Computed properties of KH4WNS4 (I-4)

KH4WNS4 was modelled from AgH4WNS4 (I-4) by replacing Ag by Li, then replacing Li by K.

We optimised the atoms and lattice with plane-wave HSE06+D3 in VASP, keeping the symmetry. We then ran G0W0@r2SCAN (VASP) on the result. For comparison we relaxed it with r2SCAN+D3(BJ) (our DFT code).

Computing times, on virtual CPUs of a shared AMD EPYC server
Method | k-points | One run
HSE06+D3 (VASP) | 3×3×3 | not given
r2SCAN+D3(BJ) (our DFT code) | 5×5×5 | 39 s on 1 CPU
r2SCAN+rVV10 (VASP) | 5×5×5 | not given
HISS (our DFT code) | 3×3×3 | 42 s on 1 CPU
G0W0@r2SCAN (VASP) | 4×4×4 | not given
evGW0@r2SCAN (VASP) | 2×2×2 | not given
G0W0+BSE (VASP) | 5×5×5 | not given
One run is the wall time to compute the 11-atom cell from scratch, at fixed geometry with those k-points, plus any analysis of its bands, orbitals and charges, which differs between methods. Semilocal runs correct the energies, forces and stresses of HSE06+D3 (VASP) for a coarse k-mesh, and a single run's time leaves them out. The time of a method with +BSE in its name includes its semilocal bands and screening, but not the run whose gap it borrows.

The cell's proportions changed by 43% as it relaxed. A machine-learned potential finds that this structure, once disturbed, distorts and gains at least 12 meV per atom. The G0W0@r2SCAN gap is rough, as its basis and k-mesh aren't fully converged. Spin-orbit coupling is left out of the properties listed below, though the crystal holds W. The formation energy's elemental references include the S8 molecule. HSE06+D3 (VASP): In tests on layered crystals, this functional mostly had a layer's own lattice within 1%, but put the layers 2 to 3% too far apart. The HSE06+D3 k-mesh is coarse, which can put its gap about 0.05 eV off.

data_KH4WNS4
_symmetry_space_group_name_H-M 'I-4'
_symmetry_Int_Tables_number 82
_cell_length_a 7.491
_cell_length_b 7.491
_cell_length_c 7.907
_cell_angle_alpha 90
_cell_angle_beta 90
_cell_angle_gamma 90
loop_
_atom_site_label
_atom_site_fract_x
_atom_site_fract_y
_atom_site_fract_z
H1 0.1059 0.4559 0.1778
N1 0 0.5 0.25
S1 0.3684 0.2982 0.1561
K1 0 0 0
W1 0 0 0.5

Band gap (eV): HSE06+D3 gives 2.91, G0W0@r2SCAN gives 3.91, r2SCAN+D3(BJ) gives 2.24
Formation energy (eV/atom): r2SCAN+D3(BJ) gives −0.694
Volume per atom (Å³): HSE06+D3 gives 20.17, r2SCAN+D3(BJ) gives 19.48
Harmonic-mean electron mass (m_e): r2SCAN+D3(BJ) gives 1.007

In HSE06+D3 the gap is direct. The self-consistent evGW0@r2SCAN in the program VASP gives a band gap of 4.23 eV. LDA in the program VASP disagrees on the volume per atom, giving 17.99 Å³. Excitons were added by the Bethe-Salpeter equation (G0W0+BSE, in VASP), on r2SCAN bands moved rigidly to the gap of G0W0@r2SCAN. In tests, such excitons' binding energies lay 10 to 90% above those of published calculations. The ions are held still. In a polar crystal their screening weakens the real binding, at times severalfold if it is well under 1 eV. Too narrow a borrowed gap puts the excitons too low by as much, and an index too high. In G0W0+BSE, the lowest direct exciton's binding energy is 1.35 eV and the lowest bright exciton's energy is 2.98 eV. The binding energy counts from the smallest direct gap, and that exciton is dark or weak.

At 0 K, HSE06+D3 finds no imaginary vibration at the zone centre.